Relaxed structures: Pd2B

Films of Pd2B with (110) faces were cut to different thicknesses. Each has the bulk's composition, and bare surfaces. The in-plane lattice was held at the bulk's, and all atoms relaxed.

The (110) surface of Pd2B (Pnnm), 3.5 Å film, relaxed in r2SCAN:
6
Lattice="3.1482 0 0 0 6.9683 0 0 0 15.7804" pbc="T T F"
Pd 0 0.282 6.528
B 1.574 0.283 7.89
Pd 1.574 2.414 7.891
B 0 3.767 7.89
Pd 1.574 5.12 7.89
Pd 0 0.283 9.253

The (110) surface of Pd2B (Pnnm), 3.5 Å film, relaxed in PBEsol:
6
Lattice="3.1168 0 0 0 6.9229 0 0 0 15.7804" pbc="T T F"
Pd 0 0.282 6.529
B 1.558 0.281 7.89
Pd 1.558 2.391 7.891
B 0 3.742 7.89
Pd 1.558 5.093 7.889
Pd 0 0.28 9.252

The (110) surface of Pd2B (Pnnm), 6.9 Å film, relaxed in r2SCAN:
12
Lattice="3.1482 0 0 0 6.9683 0 0 0 19.2305" pbc="T T F"
Pd 0 0.555 6.637
Pd 1.574 5.178 7.581
B 0 3.806 7.807
B 1.574 0.334 7.926
Pd 1.574 2.477 8.167
Pd 0 0.109 9.335
Pd 0 4.224 9.896
Pd 1.574 1.856 11.064
B 1.574 3.998 11.304
B 0 0.527 11.424
Pd 1.574 6.123 11.649
Pd 0 3.777 12.593

The (110) surface of Pd2B (Pnnm), 6.9 Å film, relaxed in PBEsol:
12
Lattice="3.1168 0 0 0 6.9229 0 0 0 19.2305" pbc="T T F"
Pd 0 0.586 6.659
Pd 1.558 5.166 7.591
B 0 3.79 7.801
B 1.558 0.347 7.946
Pd 1.558 2.468 8.196
Pd 0 0.098 9.347
Pd 0 4.207 9.883
Pd 1.558 1.836 11.035
B 1.558 3.957 11.284
B 0 0.515 11.43
Pd 1.558 6.061 11.64
Pd 0 3.719 12.571

The (110) surface of Pd2B (Pnnm), 10.4 Å film, relaxed in r2SCAN:
18
Lattice="3.1482 0 0 0 6.9683 0 0 0 22.6805" pbc="T T F"
Pd 0 0.515 6.598
Pd 1.574 5.175 7.569
B 0 3.816 7.82
B 1.574 0.339 7.891
Pd 1.574 2.48 8.134
Pd 0 0.089 9.306
Pd 0 4.247 9.942
Pd 1.574 1.942 10.987
B 0 0.566 11.34
B 1.574 4.05 11.34
Pd 1.574 6.158 11.694
Pd 0 3.852 12.739
Pd 0 1.042 13.375
Pd 1.574 5.62 14.547
B 1.574 0.792 14.79
B 0 4.283 14.86
Pd 1.574 2.924 15.112
Pd 0 0.616 16.082

The (110) surface of Pd2B (Pnnm), 10.4 Å film, relaxed in PBEsol:
18
Lattice="3.1168 0 0 0 6.9229 0 0 0 22.6805" pbc="T T F"
Pd 0 0.562 6.623
Pd 1.558 5.178 7.593
B 0 3.816 7.83
B 1.558 0.368 7.912
Pd 1.558 2.485 8.173
Pd 0 0.094 9.321
Pd 0 4.24 9.944
Pd 1.558 1.936 10.98
B 0 0.562 11.34
B 1.558 4.023 11.34
Pd 1.558 6.111 11.7
Pd 0 3.806 12.737
Pd 0 1.03 13.359
Pd 1.558 5.561 14.507
B 1.558 0.756 14.768
B 0 4.23 14.85
Pd 1.558 2.869 15.087
Pd 0 0.562 16.058

The (110) surface of Pd2B (Pnnm), 13.8 Å film, relaxed in r2SCAN:
24
Lattice="3.1482 0 0 0 6.9683 0 0 0 26.1306" pbc="T T F"
Pd 0 0.518 6.598
Pd 1.574 5.174 7.588
B 0 3.809 7.811
B 1.574 0.335 7.89
Pd 1.574 2.476 8.114
Pd 0 0.101 9.303
Pd 0 4.252 9.933
Pd 1.574 1.942 10.994
B 0 0.574 11.347
B 1.574 4.054 11.322
Pd 1.574 6.165 11.669
Pd 0 3.833 12.716
Pd 0 1.065 13.415
Pd 1.574 5.702 14.461
B 1.574 0.844 14.809
B 0 4.324 14.784
Pd 1.574 2.956 15.137
Pd 0 0.646 16.197
Pd 0 4.797 16.828
Pd 1.574 2.422 18.016
B 1.574 4.563 18.241
B 0 1.089 18.319
Pd 1.574 6.693 18.543
Pd 0 4.38 19.533

The (110) surface of Pd2B (Pnnm), 13.8 Å film, relaxed in PBEsol:
24
Lattice="3.1168 0 0 0 6.9229 0 0 0 26.1306" pbc="T T F"
Pd 0 0.569 6.633
Pd 1.558 5.181 7.616
B 0 3.813 7.825
B 1.558 0.368 7.921
Pd 1.558 2.487 8.168
Pd 0 0.115 9.332
Pd 0 4.254 9.939
Pd 1.558 1.946 10.996
B 1.558 4.04 11.322
B 0 0.581 11.363
Pd 1.558 6.127 11.686
Pd 0 3.799 12.716
Pd 0 1.067 13.414
Pd 1.558 5.662 14.445
B 1.558 0.826 14.808
B 0 4.285 14.767
Pd 1.558 2.92 15.135
Pd 0 0.613 16.192
Pd 0 4.751 16.799
Pd 1.558 2.379 17.963
B 1.558 4.499 18.209
B 0 1.053 18.306
Pd 1.558 6.608 18.514
Pd 0 4.297 19.498
